Relaxed structures: C4H16Cl6N2Pt

A uniaxial stress strained C4H16Cl6N2Pt along [100]. Positive strain is tensile. Indices refer to the conventional cell of the ordered crystal (Immm). The atoms and the rest of the lattice relaxed, so that the only stress is the imposed one.

C4H16Cl6N2Pt (Immm), relaxed in r2SCAN+D3(BJ):
{"group": "Immm", "cell": {"a": 6.952, "b": 9.969, "c": 11.107}, "sites": [["C", "8l", 0, 0.1242, 0.2196], ["Cl", "4j", 0, 0.5, 0.2107], ["Cl", "8n", 0.2395, 0.336, 0], ["H", "8l", 0, 0.2104, 0.2793], ["H", "8m", 0.1173, 0, 0.3488], ["H", "16o", 0.1283, 0.1253, 0.1639], ["N", "4i", 0, 0, 0.2928], ["Pt", "2d", 0, 0.5, 0]]}

C4H16Cl6N2Pt (Immm), relaxed in rVV10:
{"group": "Immm", "cell": {"a": 6.998, "b": 9.867, "c": 11.117}, "sites": [["C", "8l", 0, 0.1268, 0.2186], ["Cl", "4j", 0, 0.5, 0.2144], ["Cl", "8n", 0.2426, 0.3317, 0], ["H", "8l", 0, 0.2143, 0.2788], ["H", "8m", 0.1175, 0, 0.3488], ["H", "16o", 0.1283, 0.128, 0.1626], ["N", "4i", 0, 0, 0.2922], ["Pt", "2d", 0, 0.5, 0]]}

C4H16Cl6N2Pt (Immm), relaxed in r2SCAN+rVV10:
{"group": "Immm", "cell": {"a": 6.925, "b": 9.945, "c": 11.094}, "sites": [["C", "8l", 0, 0.1245, 0.2195], ["Cl", "4j", 0, 0.5, 0.2109], ["Cl", "8n", 0.2402, 0.3356, 0], ["H", "8l", 0, 0.2111, 0.2792], ["H", "8m", 0.1179, 0, 0.349], ["H", "16o", 0.1289, 0.1255, 0.1636], ["N", "4i", 0, 0, 0.2928], ["Pt", "2d", 0, 0.5, 0]]}

C4H16Cl6N2Pt (Immm), -0.8% uniaxial strain along [100], relaxed in r2SCAN+D3(BJ):
{"group": "Immm", "cell": {"a": 6.897, "b": 9.946, "c": 11.184}, "sites": [["C", "8l", 0, 0.1245, 0.22], ["Cl", "4j", 0, 0.5, 0.2093], ["Cl", "8n", 0.2409, 0.3354, 0], ["H", "8l", 0, 0.2108, 0.2793], ["H", "8m", 0.1182, 0, 0.3483], ["H", "16o", 0.1293, 0.1256, 0.1646], ["N", "4i", 0, 0, 0.2927], ["Pt", "2d", 0, 0.5, 0]]}

C4H16Cl6N2Pt (Immm), -0.8% uniaxial strain along [100], relaxed in rVV10:
{"group": "Immm", "cell": {"a": 6.939, "b": 9.856, "c": 11.19}, "sites": [["C", "8l", 0, 0.1269, 0.2187], ["Cl", "4j", 0, 0.5, 0.213], ["Cl", "8n", 0.2442, 0.3312, 0], ["H", "8l", 0, 0.2145, 0.2785], ["H", "8m", 0.1185, 0, 0.3479], ["H", "16o", 0.1294, 0.1282, 0.1629], ["N", "4i", 0, 0, 0.2918], ["Pt", "2d", 0, 0.5, 0]]}

C4H16Cl6N2Pt (Immm), -0.8% uniaxial strain along [100], relaxed in r2SCAN+rVV10:
{"group": "Immm", "cell": {"a": 6.87, "b": 9.925, "c": 11.169}, "sites": [["C", "8l", 0, 0.1248, 0.2198], ["Cl", "4j", 0, 0.5, 0.2095], ["Cl", "8n", 0.2417, 0.335, 0], ["H", "8l", 0, 0.2115, 0.2792], ["H", "8m", 0.1188, 0, 0.3484], ["H", "16o", 0.1299, 0.1258, 0.1643], ["N", "4i", 0, 0, 0.2926], ["Pt", "2d", 0, 0.5, 0]]}

C4H16Cl6N2Pt (Immm), -1.6% uniaxial strain along [100], relaxed in r2SCAN+D3(BJ):
{"group": "Immm", "cell": {"a": 6.842, "b": 10.016, "c": 11.122}, "sites": [["C", "8l", 0, 0.1236, 0.2168], ["Cl", "4j", 0, 0.5, 0.2105], ["Cl", "8n", 0.2425, 0.3364, 0], ["H", "8l", 0, 0.2094, 0.2764], ["H", "8m", 0.1192, 0, 0.3458], ["H", "16o", 0.1303, 0.1246, 0.1612], ["N", "4i", 0, 0, 0.2899], ["Pt", "2d", 0, 0.5, 0]]}

C4H16Cl6N2Pt (Immm), -1.6% uniaxial strain along [100], relaxed in rVV10:
{"group": "Immm", "cell": {"a": 6.883, "b": 9.864, "c": 11.228}, "sites": [["C", "8l", 0, 0.1268, 0.2179], ["Cl", "4j", 0, 0.5, 0.2122], ["Cl", "8n", 0.2456, 0.3311, 0], ["H", "8l", 0, 0.2143, 0.2775], ["H", "8m", 0.1195, 0, 0.3467], ["H", "16o", 0.1304, 0.1281, 0.1623], ["N", "4i", 0, 0, 0.2907], ["Pt", "2d", 0, 0.5, 0]]}

C4H16Cl6N2Pt (Immm), -1.6% uniaxial strain along [100], relaxed in r2SCAN+rVV10:
{"group": "Immm", "cell": {"a": 6.814, "b": 9.988, "c": 11.119}, "sites": [["C", "8l", 0, 0.124, 0.2169], ["Cl", "4j", 0, 0.5, 0.2104], ["Cl", "8n", 0.2432, 0.3359, 0], ["H", "8l", 0, 0.2102, 0.2765], ["H", "8m", 0.1198, 0, 0.3461], ["H", "16o", 0.131, 0.1249, 0.1612], ["N", "4i", 0, 0, 0.2902], ["Pt", "2d", 0, 0.5, 0]]}

C4H16Cl6N2Pt (Immm), -2.4% uniaxial strain along [100], relaxed in r2SCAN+D3(BJ):
{"group": "Immm", "cell": {"a": 6.786, "b": 9.954, "c": 11.259}, "sites": [["C", "8l", 0, 0.1244, 0.2188], ["Cl", "4j", 0, 0.5, 0.2079], ["Cl", "8n", 0.2438, 0.335, 0], ["H", "8l", 0, 0.2106, 0.2777], ["H", "8m", 0.1202, 0, 0.3462], ["H", "16o", 0.1313, 0.1255, 0.1638], ["N", "4i", 0, 0, 0.291], ["Pt", "2d", 0, 0.5, 0]]}

C4H16Cl6N2Pt (Immm), -2.4% uniaxial strain along [100], relaxed in rVV10:
{"group": "Immm", "cell": {"a": 6.827, "b": 9.863, "c": 11.277}, "sites": [["C", "8l", 0, 0.1268, 0.2175], ["Cl", "4j", 0, 0.5, 0.2113], ["Cl", "8n", 0.2471, 0.3308, 0], ["H", "8l", 0, 0.2143, 0.2769], ["H", "8m", 0.1205, 0, 0.3457], ["H", "16o", 0.1315, 0.1281, 0.1622], ["N", "4i", 0, 0, 0.29], ["Pt", "2d", 0, 0.5, 0]]}

C4H16Cl6N2Pt (Immm), -2.4% uniaxial strain along [100], relaxed in r2SCAN+rVV10:
{"group": "Immm", "cell": {"a": 6.759, "b": 9.934, "c": 11.244}, "sites": [["C", "8l", 0, 0.1247, 0.2186], ["Cl", "4j", 0, 0.5, 0.2081], ["Cl", "8n", 0.2445, 0.3347, 0], ["H", "8l", 0, 0.2112, 0.2777], ["H", "8m", 0.1208, 0, 0.3463], ["H", "16o", 0.132, 0.1257, 0.1635], ["N", "4i", 0, 0, 0.291], ["Pt", "2d", 0, 0.5, 0]]}

C4H16Cl6N2Pt (Immm), -2.4% uniaxial strain along [100], other dimensions held, relaxed in r2SCAN+D3(BJ):
{"group": "Immm", "cell": {"a": 6.786, "b": 9.974, "c": 11.098}, "sites": [["C", "8l", 0, 0.1241, 0.2165], ["Cl", "4j", 0, 0.5, 0.2109], ["Cl", "8n", 0.2439, 0.3355, 0], ["H", "8l", 0, 0.2102, 0.2762], ["H", "8m", 0.1202, 0, 0.3457], ["H", "16o", 0.1314, 0.1251, 0.1607], ["N", "4i", 0, 0, 0.2897], ["Pt", "2d", 0, 0.5, 0]]}

C4H16Cl6N2Pt (Immm), -2.4% uniaxial strain along [100], other dimensions held, relaxed in rVV10:
{"group": "Immm", "cell": {"a": 6.827, "b": 9.868, "c": 11.122}, "sites": [["C", "8l", 0, 0.1267, 0.2157], ["Cl", "4j", 0, 0.5, 0.2143], ["Cl", "8n", 0.2472, 0.331, 0], ["H", "8l", 0, 0.2142, 0.2759], ["H", "8m", 0.1204, 0, 0.3457], ["H", "16o", 0.1315, 0.1279, 0.1596], ["N", "4i", 0, 0, 0.2892], ["Pt", "2d", 0, 0.5, 0]]}

C4H16Cl6N2Pt (Immm), -2.4% uniaxial strain along [100], other dimensions held, relaxed in r2SCAN+rVV10:
{"group": "Immm", "cell": {"a": 6.759, "b": 9.954, "c": 11.082}, "sites": [["C", "8l", 0, 0.1243, 0.2157], ["Cl", "4j", 0, 0.5, 0.2111], ["Cl", "8n", 0.2448, 0.3352, 0], ["H", "8l", 0, 0.2108, 0.2755], ["H", "8m", 0.1208, 0, 0.3453], ["H", "16o", 0.132, 0.1252, 0.1598], ["N", "4i", 0, 0, 0.2892], ["Pt", "2d", 0, 0.5, 0]]}
